Computed properties of CaPtH2 (R-3m)

This crystal was derived from BaPtH2 (R-3m) by replacing Ba by Ca.

How was it computed?
The geometry is from HSE06 (VASP, 520 eV cutoff) under symmetry constraints. Single-point runs followed with RPA@r2SCAN (VASP). Values from r2SCAN (VASP) follow a separate relaxation.

Computing times, on virtual CPUs of a shared Intel Xeon server
Method | k-points | One run
HSE06 (VASP) | 5×5×5 | not given
r2SCAN (VASP) | 8×8×8 | not given
r2SCAN (Quantum ESPRESSO) | 8×8×8 | 7.4 min on 1 CPU
SCAN+rVV10 (VASP) | 8×8×8 | not given
DSH (VASP) | 4×4×4 | not given
RPA@r2SCAN (VASP) | n/a | not given
One run is the wall time to compute the 4-atom cell from scratch, at fixed geometry with those k-points, plus any analysis of its bands, orbitals and charges, which differs between methods. One run of DSH (VASP) leaves out the run for its permittivity. Semilocal runs correct the energies, forces and stresses of HSE06 (VASP) for a coarse k-mesh, and a single run's time leaves them out. The RPA's time for a cell covers about twenty starts of its program, on the primitive cell and several k-meshes, which count as one run.

The cell's proportions changed by 25% as it relaxed. A machine-learned potential finds that this structure, once disturbed, distorts and gains at least 30 meV per atom. Spin-orbit coupling is left out of the properties listed below, though the crystal holds Pt. The RPA's numerical error is about 5 meV per atom in a crystal with a clear gap and 15 in one without, or at times three times that, so it doesn't resolve smaller differences.

Where are the atoms?
The crystal is trigonal (R-3m). Its primitive cell in extended XYZ format, in Å:
4
Lattice="2.0143 1.1629 4.1443 -2.0143 1.1629 4.1443 0 -2.3259 4.1443" pbc="T T T"
H 0 0 4.579
H 0 0 7.854
Ca 0 0 0
Pt 0 0 6.216

What does the calculation predict?
Method | Band gap (eV) | Formation energy (eV/atom) | Volume per atom (Å³) | Harmonic-mean electron mass (m_e)
HSE06 | 1.36 | −0.647 | 14.56 | n/a
r2SCAN | 1.09 | −0.649 | 14.37 | 0.239
RPA@r2SCAN | n/a | −0.564 | n/a | n/a

Local-orbital LDA in the program PySCF disagrees on the band gap, giving 0.53 eV. PBEsol in the program Quantum ESPRESSO disagrees on the band gap, giving 0.71 eV.

What is known of its stability?
At 0 K, PBEsol in the program Quantum ESPRESSO finds no imaginary vibration at the zone centre, though the machine-learned potential PET-MAD-S 1.6 finds it unstable, with imaginary vibration in a supercell of 32 atoms (down to 27i cm⁻¹).